Relaxed structures: Sn3PO4F3

In Sn3PO4F3, every Sn atom was replaced by Co, Cu or Pt. Each began in the structure of Sn3PO4F3, and the atoms and the lattice relaxed within its symmetry.

Sn3PO4F3 (R3), relaxed in PBE (GPAW):
{"group": "R3", "cell": {"a": 12.185, "c": 4.709}, "sites": [["F", "9b", 0.0641, 0.5943, 0.1096], ["O", "3a", 0, 0, 0.327], ["O", "9b", 0.141, 0.0777, 0.8942], ["P", "3a", 0, 0, 0.9909], ["Sn", "9b", 0.2147, 0.7817, 0.1565]]}

Sn3PO4F3 (R3), relaxed in vdW-DF-cx (SIESTA):
{"group": "R3", "cell": {"a": 11.492, "c": 4.591}, "sites": [["F", "9b", 0.0684, 0.5922, 0.1311], ["O", "3a", 0, 0, 0.3383], ["O", "9b", 0.1478, 0.0463, 0.8982], ["P", "3a", 0, 0, 0.988], ["Sn", "9b", 0.1995, 0.4239, 0.1283]]}

Co3PO4F3 (R3), spin-polarized, unstable to distortion according to a learned potential, relaxed in vdW-DF-cx (SIESTA):
{"group": "R3", "cell": {"a": 11.221, "c": 3.796}, "sites": [["Co", "9b", 0.205, 0.76, 0.1257], ["F", "9b", 0.0597, 0.5682, 0.0392], ["O", "3a", 0, 0, 0.4385], ["O", "9b", 0.1572, 0.0484, 0.9501], ["P", "3a", 0, 0, 0.0154]]}

Cu3PO4F3 (R3), relaxed in vdW-DF-cx (SIESTA):
{"group": "R3", "cell": {"a": 10.905, "c": 4.476}, "sites": [["Cu", "9b", 0.1861, 0.7086, 0.2423], ["F", "9b", 0.0551, 0.5893, 0.9587], ["O", "3a", 0, 0, 0.3945], ["O", "9b", 0.1498, 0.0296, 0.9247], ["P", "3a", 0, 0, 0.0275]]}

Pt3PO4F3 (R3), relaxed in vdW-DF-cx (SIESTA):
{"group": "R3", "cell": {"a": 11.116, "c": 4.642}, "sites": [["F", "9b", 0.0492, 0.7828, 0.2419], ["O", "3a", 0, 0, 0.4349], ["O", "9b", 0.1508, 0.0344, 0.9563], ["P", "3a", 0, 0, 0.0379], ["Pt", "9b", 0.1877, 0.7149, 0.2439]]}

Cu3PO4F3 (R3), held on the lattice of Sn3PO4F3, relaxed in PBE (GPAW):
{"group": "R3", "cell": {"a": 12.187, "c": 4.709}, "sites": [["Cu", "9b", 0.165, 0.6759, 0.2954], ["F", "9b", 0.0232, 0.5705, 0.0655], ["O", "3a", 0, 0, 0.2877], ["O", "9b", 0.1203, 0.0043, 0.8206], ["P", "3a", 0, 0, 0.9665]]}

Cu3PO4F3 (R3), held on the lattice of Sn3PO4F3, relaxed in vdW-DF-cx (SIESTA):
{"group": "R3", "cell": {"a": 11.494, "c": 4.591}, "sites": [["Cu", "9b", 0.1762, 0.6917, 0.2497], ["F", "9b", 0.043, 0.584, 0.9806], ["O", "3a", 0, 0, 0.3724], ["O", "9b", 0.1432, 0.0348, 0.9057], ["P", "3a", 0, 0, 0.0185]]}
